Relaxed structures: AuMg

Films of AuMg with (110) faces were cut to different thicknesses. Each has the bulk's composition, and bare surfaces. The in-plane lattice was held at the bulk's, and all atoms relaxed.

The (110) surface of AuMg (Pm-3m), 4.6 Å film, relaxed in PBEsol (VASP):
4
Lattice="3.2567 0 0 0 4.6056 0 0 0 15.3023" pbc="T T F"
Mg 1.628 0 6.422
Au 0 2.303 6.629
Au 0 0 8.673
Mg 1.628 2.303 8.881

The (110) surface of AuMg (Pm-3m), 9.2 Å film, relaxed in PBEsol (VASP):
8
Lattice="3.2567 0 0 0 4.6056 0 0 0 19.9069" pbc="T T F"
Mg 1.628 0 6.433
Au 0 2.303 6.626
Au 0 0 8.757
Mg 1.628 2.303 8.853
Mg 1.628 0 11.053
Au 0 2.303 11.15
Au 0 0 13.281
Mg 1.628 2.303 13.474

The (110) surface of AuMg (Pm-3m), 13.8 Å film, relaxed in PBEsol (VASP):
12
Lattice="3.2567 0 0 0 4.6056 0 0 0 24.5115" pbc="T T F"
Mg 1.628 0 6.439
Au 0 2.303 6.629
Au 0 0 8.773
Mg 1.628 2.303 8.844
Mg 1.628 0 11.086
Au 0 2.303 11.135
Au 0 0 13.376
Mg 1.628 2.303 13.426
Mg 1.628 0 15.668
Au 0 2.303 15.739
Au 0 0 17.883
Mg 1.628 2.303 18.073

The (110) surface of AuMg (Pm-3m), 18.4 Å film, relaxed in PBEsol (VASP):
16
Lattice="3.2567 0 0 0 4.6056 0 0 0 29.1161" pbc="T T F"
Mg 1.628 0 6.429
Au 0 2.303 6.613
Au 0 0 8.769
Mg 1.628 2.303 8.829
Mg 1.628 0 11.097
Au 0 2.303 11.11
Au 0 0 13.426
Mg 1.628 2.303 13.398
Mg 1.628 0 15.718
Au 0 2.303 15.69
Au 0 0 18.006
Mg 1.628 2.303 18.02
Mg 1.628 0 20.288
Au 0 2.303 20.347
Au 0 0 22.503
Mg 1.628 2.303 22.687
